Relaxed structures: FeNi4

In FeNi4, every Ni atom was replaced by Mn or Co. Each began in the structure of FeNi4, and the atoms and the lattice relaxed within its symmetry.

FeNi4 (I4/m), spin-polarized, relaxed in optB88-vdW (VASP):
{"group": "I4/m", "cell": {"a": 5.577, "c": 3.528}, "sites": [["Fe", "2a", 0, 0, 0], ["Ni", "8h", 0.1009, 0.6996, 0.5]]}

FeNi4 (I4/m), spin-polarized, relaxed in TM (VASP):
{"group": "I4/m", "cell": {"a": 5.518, "c": 3.49}, "sites": [["Fe", "2a", 0, 0, 0], ["Ni", "8h", 0.1011, 0.6992, 0.5]]}

FeNi4 (I4/m), spin-polarized, relaxed in HSE06 (our DFT code) (doubtful):
{"group": "I4/m", "cell": {"a": 5.549, "c": 3.683}, "sites": [["Fe", "2a", 0, 0, 0], ["Ni", "8h", 0.0948, 0.7001, 0.5]]}

FeNi4 (I4/m), spin-polarized, relaxed in HISS (our DFT code) (doubtful: it relaxed to a cell whose proportions differ from the given one's by over 8%):
{"group": "I4/m", "cell": {"a": 5.504, "c": 3.903}, "sites": [["Fe", "2a", 0, 0, 0], ["Ni", "8h", 0.0929, 0.7029, 0.5]]}

FeNi4 (I4/m), spin-polarized, relaxed in LDA (CP2K):
{"group": "I4/m", "cell": {"a": 5.446, "c": 3.452}, "sites": [["Fe", "2a", 0, 0, 0], ["Ni", "8h", 0.1003, 0.6993, 0.5]]}

FeMn4 (I4/m), not the ground state, relaxed in optB88-vdW (VASP) (doubtful):
{"group": "I4/m", "cell": {"a": 5.509, "c": 3.48}, "sites": [["Fe", "2a", 0, 0, 0], ["Mn", "8h", 0.1039, 0.702, 0.5]]}

FeMn4 (I4/m), not the ground state, relaxed in r2SCAN (our DFT code) (doubtful):
{"group": "I4/m", "cell": {"a": 5.472, "c": 3.453}, "sites": [["Fe", "2a", 0, 0, 0], ["Mn", "8h", 0.1045, 0.7024, 0.5]]}

FeMn4 (I4/m), not the ground state, relaxed in TM (VASP) (doubtful):
{"group": "I4/m", "cell": {"a": 5.464, "c": 3.469}, "sites": [["Fe", "2a", 0, 0, 0], ["Mn", "8h", 0.1024, 0.7021, 0.5]]}

FeMn4 (I4/m), not the ground state, relaxed in HSE06 (our DFT code) (doubtful):
{"group": "I4/m", "cell": {"a": 5.455, "c": 3.441}, "sites": [["Fe", "2a", 0, 0, 0], ["Mn", "8h", 0.1018, 0.7028, 0.5]]}

FeMn4 (I4/m), not the ground state, relaxed in HISS (our DFT code) (doubtful):
{"group": "I4/m", "cell": {"a": 5.474, "c": 3.457}, "sites": [["Fe", "2a", 0, 0, 0], ["Mn", "8h", 0.1004, 0.7025, 0.5]]}

FeMn4 (I4/m), not the ground state, relaxed in LDA (CP2K) (doubtful):
{"group": "I4/m", "cell": {"a": 5.408, "c": 3.417}, "sites": [["Fe", "2a", 0, 0, 0], ["Mn", "8h", 0.1033, 0.7016, 0.5]]}

FeCo4 (I4/m), spin-polarized, relaxed in r2SCAN (our DFT code):
{"group": "I4/m", "cell": {"a": 5.555, "c": 3.569}, "sites": [["Co", "8h", 0.0958, 0.698, 0.5], ["Fe", "2a", 0, 0, 0]]}

FeCo4 (I4/m), spin-polarized, relaxed in HSE06 (our DFT code):
{"group": "I4/m", "cell": {"a": 5.637, "c": 3.731}, "sites": [["Co", "8h", 0.1046, 0.6955, 0.5], ["Fe", "2a", 0, 0, 0]]}

FeCo4 (I4/m), spin-polarized, relaxed in HISS (our DFT code) (doubtful):
{"group": "I4/m", "cell": {"a": 5.541, "c": 4.0}, "sites": [["Co", "8h", 0.0978, 0.7005, 0.5], ["Fe", "2a", 0, 0, 0]]}

FeMn4 (I4/m), held on the lattice of FeNi4, spin-polarized, relaxed in PBEsol (our DFT code):
{"group": "I4/m", "cell": {"a": 5.502, "c": 3.484}, "sites": [["Fe", "2a", 0, 0, 0], ["Mn", "8h", 0.1034, 0.7017, 0.5]]}

FeMn4 (I4/m), held on the lattice of FeNi4, spin-polarized, relaxed in r2SCAN (our DFT code) (doubtful):
{"group": "I4/m", "cell": {"a": 5.538, "c": 3.516}, "sites": [["Fe", "2a", 0, 0, 0], ["Mn", "8h", 0.0916, 0.7004, 0.5]]}

FeMn4 (I4/m), held on the lattice of FeNi4, spin-polarized, relaxed in HSE06 (our DFT code) (doubtful):
{"group": "I4/m", "cell": {"a": 5.548, "c": 3.684}, "sites": [["Fe", "2a", 0, 0, 0], ["Mn", "8h", 0.1018, 0.7006, 0.5]]}

FeMn4 (I4/m), held on the lattice of FeNi4, spin-polarized, relaxed in HISS (our DFT code) (doubtful):
{"group": "I4/m", "cell": {"a": 5.503, "c": 3.903}, "sites": [["Fe", "2a", 0, 0, 0], ["Mn", "8h", 0.1099, 0.7023, 0.5]]}
